Relaxed structures: MgHgS2

A uniaxial stress strained MgHgS2 along [001]. Positive strain is tensile. The atoms and the rest of the lattice relaxed, so that the only stress is the imposed one.

MgHgS2 (P-4m2), relaxed in MS2 (GPAW):
{"group": "P-4m2", "cell": {"a": 4.127, "c": 5.703}, "sites": [["Hg", "1a", 0, 0, 0], ["Mg", "1c", 0.5, 0.5, 0.5], ["S", "2g", 0, 0.5, 0.2682]]}

MgHgS2 (P-4m2), relaxed in PBE+D3(BJ) (CP2K):
{"group": "P-4m2", "cell": {"a": 4.137, "c": 5.692}, "sites": [["Hg", "1a", 0, 0, 0], ["Mg", "1c", 0.5, 0.5, 0.5], ["S", "2g", 0, 0.5, 0.2664]]}

MgHgS2 (P-4m2), -1% uniaxial strain along [001], relaxed in PBEsol (Quantum ESPRESSO):
{"group": "P-4m2", "cell": {"a": 4.129, "c": 5.595}, "sites": [["Hg", "1a", 0, 0, 0], ["Mg", "1c", 0.5, 0.5, 0.5], ["S", "2g", 0, 0.5, 0.2654]]}

MgHgS2 (P-4m2), -1% uniaxial strain along [001], relaxed in MS2 (GPAW):
{"group": "P-4m2", "cell": {"a": 4.145, "c": 5.645}, "sites": [["Hg", "1a", 0, 0, 0], ["Mg", "1c", 0.5, 0.5, 0.5], ["S", "2g", 0, 0.5, 0.2686]]}

MgHgS2 (P-4m2), -1% uniaxial strain along [001], relaxed in PBE+D3(BJ) (CP2K):
{"group": "P-4m2", "cell": {"a": 4.154, "c": 5.634}, "sites": [["Hg", "1a", 0, 0, 0], ["Mg", "1c", 0.5, 0.5, 0.5], ["S", "2g", 0, 0.5, 0.2667]]}

MgHgS2 (P-4m2), -2% uniaxial strain along [001], relaxed in PBEsol (Quantum ESPRESSO):
{"group": "P-4m2", "cell": {"a": 4.145, "c": 5.538}, "sites": [["Hg", "1a", 0, 0, 0], ["Mg", "1c", 0.5, 0.5, 0.5], ["S", "2g", 0, 0.5, 0.2658]]}

MgHgS2 (P-4m2), -2% uniaxial strain along [001], relaxed in MS2 (GPAW):
{"group": "P-4m2", "cell": {"a": 4.161, "c": 5.588}, "sites": [["Hg", "1a", 0, 0, 0], ["Mg", "1c", 0.5, 0.5, 0.5], ["S", "2g", 0, 0.5, 0.2689]]}

MgHgS2 (P-4m2), -2% uniaxial strain along [001], relaxed in PBE+D3(BJ) (CP2K):
{"group": "P-4m2", "cell": {"a": 4.171, "c": 5.577}, "sites": [["Hg", "1a", 0, 0, 0], ["Mg", "1c", 0.5, 0.5, 0.5], ["S", "2g", 0, 0.5, 0.267]]}

MgHgS2 (P-4m2), -3% uniaxial strain along [001], relaxed in PBEsol (Quantum ESPRESSO):
{"group": "P-4m2", "cell": {"a": 4.162, "c": 5.481}, "sites": [["Hg", "1a", 0, 0, 0], ["Mg", "1c", 0.5, 0.5, 0.5], ["S", "2g", 0, 0.5, 0.2661]]}

MgHgS2 (P-4m2), -3% uniaxial strain along [001], relaxed in MS2 (GPAW):
{"group": "P-4m2", "cell": {"a": 4.178, "c": 5.531}, "sites": [["Hg", "1a", 0, 0, 0], ["Mg", "1c", 0.5, 0.5, 0.5], ["S", "2g", 0, 0.5, 0.2693]]}

MgHgS2 (P-4m2), -3% uniaxial strain along [001], relaxed in PBE+D3(BJ) (CP2K):
{"group": "P-4m2", "cell": {"a": 4.188, "c": 5.521}, "sites": [["Hg", "1a", 0, 0, 0], ["Mg", "1c", 0.5, 0.5, 0.5], ["S", "2g", 0, 0.5, 0.2674]]}

MgHgS2 (P-4m2), -3% uniaxial strain along [001], other dimensions held, relaxed in PBEsol (Quantum ESPRESSO):
{"group": "P-4m2", "cell": {"a": 4.112, "c": 5.481}, "sites": [["Hg", "1a", 0, 0, 0], ["Mg", "1c", 0.5, 0.5, 0.5], ["S", "2g", 0, 0.5, 0.2665]]}

MgHgS2 (P-4m2), -3% uniaxial strain along [001], other dimensions held, relaxed in MS2 (GPAW):
{"group": "P-4m2", "cell": {"a": 4.128, "c": 5.531}, "sites": [["Hg", "1a", 0, 0, 0], ["Mg", "1c", 0.5, 0.5, 0.5], ["S", "2g", 0, 0.5, 0.2695]]}

MgHgS2 (P-4m2), -3% uniaxial strain along [001], other dimensions held, relaxed in PBE+D3(BJ) (CP2K):
{"group": "P-4m2", "cell": {"a": 4.137, "c": 5.521}, "sites": [["Hg", "1a", 0, 0, 0], ["Mg", "1c", 0.5, 0.5, 0.5], ["S", "2g", 0, 0.5, 0.2677]]}
